Relaxed structures: GeSi5N8

One point defect at a time was put into GeSi5N8: N vacancy (site 6 of 8); Si vacancy (site 3 of 5). The perfect cell has 28 atoms. Its lattice was held, and the atoms relaxed.

A neutral N vacancy (site 6 of 8) in GeSi5N8 (Pm), 28-atom cell, spin-polarized, relaxed in PBE (VASP):
27
Lattice="0 -5.9099 0 -3.8343 0 -6.698 7.7414 2.9549 0" pbc="T T T"
N 1.47 -2.955 -6.488
N 1.486 0 -6.495
Si 1.46 -1.474 -5.528
Si 1.46 1.474 -5.528
Ge -1.592 -4.443 -5.15
Ge -1.592 -1.467 -5.15
N -2.504 -2.955 -4.651
N -2.527 0 -4.648
N 2.852 -1.476 -4.471
N 2.852 1.476 -4.471
N 0.111 -4.447 -4.424
N 0.111 -1.463 -4.424
Si 3.656 0 -3.974
Si 3.642 -2.955 -3.941
Si 0.3 -4.432 -2.672
Si 0.3 -1.478 -2.672
N 1.072 -2.955 -2.211
N 3.894 -2.955 -2.22
N 3.843 0 -2.25
N 6.376 -1.483 -1.995
N 6.376 1.483 -1.995
Si 5.488 0 -1.552
Si 5.511 -2.955 -1.549
Si 2.332 0 -1.312
Si 2.474 -2.955 -1.203
N 2.402 -4.457 -0.3
N 2.402 -1.453 -0.3
